Cu2TlAlSe2S2 (P1)

This crystal was modelled from Cu2TlAlSe4 (I-4) by replacing 50% of the Se by S in an ordered pattern.

Method
We optimised the atoms and lattice with plane-wave r2SCAN in our DFT code. We then ran G0W0@r2SCAN (VASP) on the result. For comparison we relaxed it with PBEsol (our DFT code).

Computing times, on virtual CPUs of a shared AMD EPYC server
Method | k-points | One run
r2SCAN (our DFT code) | 6×6×6 | 2.8 min on 1 CPU
PBEsol (our DFT code) | 6×6×6 | 1.9 min on 1 CPU
r2SCAN+SOC (our DFT code) | 6×6×6 | 3.3 min on 2 CPUs
TASK (GPAW) | 6×6×6 | not given
HSE06 (our DFT code) | 3×3×3 | 1.7 min on 1 CPU
HSEsol (VASP) | 3×3×3 | not given
G0W0@r2SCAN (VASP) | 3×3×3 | not given
evGW0@r2SCAN (VASP) | 3×3×3 | not given
One run is the wall time to compute the 8-atom cell from scratch, at fixed geometry with those k-points, plus any analysis of its bands, orbitals and charges, which differs between methods. Semilocal runs correct the energies, forces and stresses of HSE06 (our DFT code) and HSEsol (VASP) for a coarse k-mesh, and a single run's time leaves them out.

The G0W0@r2SCAN gap is rough, as its basis and k-mesh aren't fully converged. Spin-orbit coupling is left out of the properties listed below, though the crystal holds Tl. The formation energy's elemental references include the S8 molecule.

Structure
Triclinic, P1 (No. 1), with a = 5.588 Å, b = 5.596 Å, c = 6.822 Å, α = 66.0°, β = 66.2°, γ = 90.0°
Al (0.255, 0.733, 0.500)
Cu (0.474, 0.498, 0.000), (0.757, 0.277, 0.501)
S (0.404, 0.407, 0.729), (0.142, 0.595, 0.271)
Se (0.593, 0.135, 0.271), (0.864, 0.858, 0.729)
Tl (0.010, 0.998, 0.000)

Properties
Method | Band gap (eV) | Formation energy (eV/atom) | Volume per atom (Å³) | Bulk modulus (GPa)
r2SCAN | 0.24 | −0.582 | 21.85 | n/a
G0W0@r2SCAN | 0.41 | n/a | n/a | n/a
PBEsol | 0.08 | −0.463 | 21.40 | 70

The r2SCAN gap is so narrow that the bands may be crossed or inverted. The self-consistent evGW0@r2SCAN in the program VASP gives a band gap of 0.50 eV. The hybrid HSEsol in the program VASP disagrees on the band gap, giving 1.08 eV. The hybrid HSE06 in our DFT code disagrees on the band gap, giving 1.07 eV.

Stability
At 0 K, r2SCAN finds no imaginary vibration at the zone centre.